Relaxed structures: ScIn2N3

In ScIn2N3, a fraction x of the In atoms was replaced by Al. Every composition used one cell of 12 atoms with 4 of these sites, and the atoms and the lattice relaxed.

ScAlInN3 (Cc), relaxed in PBE (VASP):
{"group": "Cc", "cell": {"a": 10.24, "b": 5.906, "c": 6.368, "beta": 122.29}, "sites": [["Al", "4a", 0.4172, 0.4221, 0.5002], ["In", "4a", 0.2522, 0.0891, 0.0162], ["N", "4a", 0.1042, 0.0812, 0.6138], ["N", "4a", 0.3059, 0.443, 0.1368], ["N", "4a", 0.4568, 0.1095, 0.6], ["Sc", "4a", 0.0837, 0.4121, 0.493]]}
